Computed properties of Li6MnO4 (P63mc)

Li6MnO4 was modelled from Na6MnO4 (P63mc) by replacing Na by Li.

How was it computed?
The geometry is from PBEsol (420 eV cutoff) under symmetry constraints. Values from the machine-learned potential PET-OMat-S follow a separate relaxation.

Computing times, on virtual CPUs of a shared Intel Xeon (Granite Rapids) server
Method | k-points | One run
PBEsol | 5×5×5 | 80 s on 2 CPUs
r2SCAN | 5×5×5 | 89 s on 1 CPU
PET-OMat-S | n/a | under 1 s on 1 CPU
One run is the wall time to compute the 22-atom cell from scratch, at fixed geometry with those k-points, plus any analysis of its bands, orbitals and charges, which differs between methods.

A machine-learned potential finds that this structure, once disturbed, distorts and gains at least 63 meV per atom. The formation energy's elemental references include antiferromagnetic fcc Mn. Bulk Li6MnO4 was computed with parallel spins. At its relaxed geometry under PBEsol, one antiparallel start ends within 15 meV per magnetic atom, so the true order is left open.

Where are the atoms?
The crystal is hexagonal, P63mc (No. 186), with a = 6.746 Å, c = 5.174 Å. Its sites are O 2b (1/3, 2/3, 0.363), 6c (0.3531, 0.1766, 0.381); Li 6c (0.0926, 0.5463, 0.132), 6c (0.1339, 0.2678, 0.486); Mn 2b (2/3, 1/3, 0.231). Li has 3 O at 1.85 to 2.11 Å; Mn has 4 O at 1.90 to 1.99 Å.

What does the calculation predict?
Property | PBEsol | PET-OMat-S
Band gap (eV) | 1.73 | n/a
Formation energy (eV/atom) | −1.657 | n/a
Spin moment per atom (μB) | 0.45 | n/a
Volume per atom (Å³) | 9.27 | 9.74
Harmonic-mean electron mass (m_e) | 1.031 | n/a

In PBEsol the valence edge is mainly Mn d and O p.

What is known of its stability?
At 0 K, PET-OMat-S finds it unstable, with imaginary vibration at the zone centre (down to 172i cm⁻¹).